Relaxed structures: LuNiIn2

In LuNiIn2, every In atom was replaced by Al, Si or Ga. Each began in the structure of LuNiIn2, and the atoms and the lattice relaxed within its symmetry.

LuNiIn2 (Cmcm), relaxed in AM05 (SIESTA):
{"group": "Cmcm", "cell": {"a": 4.215, "b": 10.125, "c": 7.29}, "sites": [["In", "8f", 0, 0.3581, 0.0488], ["Lu", "4c", 0, 0.0678, 0.25], ["Ni", "4c", 0, 0.2141, 0.75]]}

LuNiAl2 (Cmcm), relaxed in AM05 (SIESTA):
{"group": "Cmcm", "cell": {"a": 4.014, "b": 9.694, "c": 6.75}, "sites": [["Al", "8f", 0, 0.3508, 0.0527], ["Lu", "4c", 0, 0.0654, 0.25], ["Ni", "4c", 0, 0.2134, 0.75]]}

LuNiSi2 (Cmcm), relaxed in r2SCAN (VASP):
{"group": "Cmcm", "cell": {"a": 3.922, "b": 9.828, "c": 6.246}, "sites": [["Lu", "4c", 0, 0.0765, 0.25], ["Ni", "4c", 0, 0.2018, 0.75], ["Si", "8f", 0, 0.3678, 0.0552]]}

LuNiSi2 (Cmcm), relaxed in PBEsol (VASP):
{"group": "Cmcm", "cell": {"a": 3.909, "b": 9.74, "c": 6.212}, "sites": [["Lu", "4c", 0, 0.0753, 0.75], ["Ni", "4c", 0, 0.2037, 0.25], ["Si", "8f", 0, 0.3677, 0.5537]]}

LuNiSi2 (Cmcm), relaxed in AM05 (SIESTA):
{"group": "Cmcm", "cell": {"a": 3.912, "b": 9.644, "c": 6.192}, "sites": [["Lu", "4c", 0, 0.0755, 0.25], ["Ni", "4c", 0, 0.2052, 0.75], ["Si", "8f", 0, 0.3689, 0.0536]]}

LuNiGa2 (Cmcm), relaxed in r2SCAN (VASP):
{"group": "Cmcm", "cell": {"a": 4.056, "b": 9.815, "c": 6.541}, "sites": [["Ga", "8f", 0, 0.3583, 0.0532], ["Lu", "4c", 0, 0.0728, 0.25], ["Ni", "4c", 0, 0.2097, 0.75]]}

LuNiGa2 (Cmcm), relaxed in PBEsol (VASP):
{"group": "Cmcm", "cell": {"a": 4.044, "b": 9.718, "c": 6.508}, "sites": [["Ga", "8f", 0, 0.3599, 0.0524], ["Lu", "4c", 0, 0.0738, 0.25], ["Ni", "4c", 0, 0.2091, 0.75]]}

LuNiGa2 (Cmcm), relaxed in AM05 (SIESTA):
{"group": "Cmcm", "cell": {"a": 4.051, "b": 9.684, "c": 6.495}, "sites": [["Ga", "8f", 0, 0.361, 0.052], ["Lu", "4c", 0, 0.0749, 0.25], ["Ni", "4c", 0, 0.2079, 0.75]]}

LuNiAl2 (Cmcm), held on the lattice of LuNiIn2, relaxed in r2SCAN (VASP):
{"group": "Cmcm", "cell": {"a": 4.242, "b": 10.252, "c": 7.33}, "sites": [["Al", "8f", 0, 0.3373, 0.556], ["Lu", "4c", 0, 0.0586, 0.75], ["Ni", "4c", 0, 0.2189, 0.25]]}

LuNiAl2 (Cmcm), held on the lattice of LuNiIn2, relaxed in PBEsol (VASP):
{"group": "Cmcm", "cell": {"a": 4.203, "b": 10.155, "c": 7.291}, "sites": [["Al", "8f", 0, 0.3411, 0.555], ["Lu", "4c", 0, 0.0598, 0.75], ["Ni", "4c", 0, 0.219, 0.25]]}

LuNiAl2 (Cmcm), held on the lattice of LuNiIn2, relaxed in AM05 (SIESTA):
{"group": "Cmcm", "cell": {"a": 4.215, "b": 10.125, "c": 7.288}, "sites": [["Al", "8f", 0, 0.3421, 0.5549], ["Lu", "4c", 0, 0.0607, 0.75], ["Ni", "4c", 0, 0.2183, 0.25]]}
